Computed properties of Hf4Zr2MnZn5 (Cm)

Hf4Zr2MnZn5 was built from Zr6MnZn5 (Immm) by replacing 66.7% of the Zr by Hf in an ordered pattern.

Method
The DFT code relaxed the cell in r2SCAN, with the DFT code's soft PAW datasets, plane waves to 500 eV, Gaussian smearing of 0.1 eV. That geometry also served for the hybrid HSE06. A copy was also relaxed with PBEsol and the machine-learned potential SevenNet-0.

Computing times, on virtual CPUs of a shared Intel Xeon server
Method | k-points | One run
r2SCAN | 7×7×7 | 2.7 min on 6 CPUs
PBEsol | 7×7×7 | 4.7 min on 4 CPUs
r2SCAN+rVV10 | 7×7×7 | 4.1 min on 2 CPUs
HSE06 | 7×7×7 | 3.5 min on 16 CPUs
HSE12 | 7×7×7 | 4 min on 16 CPUs
SevenNet-0 | n/a | under 1 s on 1 CPU
One run is the wall time to compute the 12-atom cell from scratch, at fixed geometry with those k-points, plus any analysis of its bands, orbitals and charges, which differs between methods.

The properties listed below are for a state with no moment on Mn. The formation energy's elemental references include antiferromagnetic fcc Mn. HSE06 tends to make a metal's bands too wide and its moments too large, so a GGA is often nearer to measurement. The density of states is a broadened average over interpolated bands, and can be 20% or more from the value at the Fermi level itself.

Structure
The crystal is monoclinic (Cm). Its primitive cell in extended XYZ format, in Å:
12
Lattice="-4.6342 0 0 0 6.5611 0.0024 2.3171 -3.2831 -6.922" pbc="T T T"
Mn 0 -3.268 -6.905
Zn 0 -0.022 -6.904
Zn -2.317 3.313 -4.55
Zn 0 -0.017 -2.387
Zn 0 3.3 -2.322
Zn -2.317 -0.036 -4.611
Hf 0 1.571 -0.012
Hf -2.317 4.963 -2.221
Hf 0 -1.681 -4.682
Hf 0 1.685 -4.678
Zr -2.317 1.686 -6.91
Zr -2.317 1.61 -2.258

Stability
At 0 K, SevenNet-0 finds almost no stiffness against one strain.

Properties
Property | r2SCAN | HSE06 | PBEsol | SevenNet-0
Formation energy (eV/atom) | −0.224 | n/a | −0.234 | −0.216
Volume per atom (Å³) | 17.54 | n/a | 17.13 | 17.94
Density of states within 0.4 eV of E_F (states/eV per atom) | 0.46 | 0.35 | 0.52 | n/a

It has no band gap in r2SCAN, and the states at the Fermi level are mainly Hf d and Zr d. It has none in HSE06 or HSE12 either.